Crystal record: Sc3B5As7P (Pm)

Sc3B5As7P was modelled from Al3B5N8 (Pm; itself made from BN by substitution) by replacing N by As, then replacing Al by Sc, then replacing 12.5% of the As by P in an ordered pattern.

Method
Structure relaxed by PBEsol in a DFT program. Relaxed separately: the machine-learned potential PET-OMat-S.

Computing times, on virtual CPUs of a shared Intel Xeon (Granite Rapids) server
Method | k-points | One run
PBEsol | 6×10×2 | 5.6 min on 1 CPU
r2SCAN | 6×10×2 | 3.7 min on 1 CPU
PET-OMat-S | n/a | under 1 s on 1 CPU
One run is the wall time to compute the 16-atom cell from scratch, at fixed geometry with those k-points, plus any analysis of its bands, orbitals and charges, which differs between methods.

The density of states is a broadened average over interpolated bands, and can be 20% or more from the value at the Fermi level itself. The formation energy's elemental references include orthorhombic P.

Structure
The crystal is monoclinic (Pm). Its primitive cell in extended XYZ format, in Å:
16
Lattice="5.5777 0 0.8263 0 3.3527 0 -4.0934 0 13.3259" pbc="T T T"
B 0.545 0 5.129
B -2.487 0 9.213
B 2.278 1.676 1.646
B -2.74 1.676 12.133
B 0.318 1.676 9.457
P 0.572 1.676 0.598
As 1.977 0 6.548
As -1.48 1.676 8.52
As 2.114 0 11.934
As 3.165 0 2.536
As -0.512 1.676 4.622
As 1.36 0 8.983
As -0.805 1.676 13.091
Sc 0.297 0 2.482
Sc -0.712 0 10.969
Sc 2.406 1.676 4.529

Stability
At 0 K, PET-OMat-S finds no imaginary vibration in a supercell of 32 atoms. Its PBEsol energy of mixing from Sc3B5As8 and Sc3B5P8 in the Pm structure is +8 meV/atom.

Properties
Formation energy (eV/atom): PBEsol gives −0.235, PET-OMat-S gives −0.198
Volume per atom (Å³): PBEsol gives 16.28, PET-OMat-S gives 17.20
Bulk modulus (GPa): PET-OMat-S gives 53
Density of states within 0.4 eV of E_F (states/eV per atom): PBEsol gives 0.28

It has no band gap in PBEsol, and the states at the Fermi level are mainly As p and Sc d.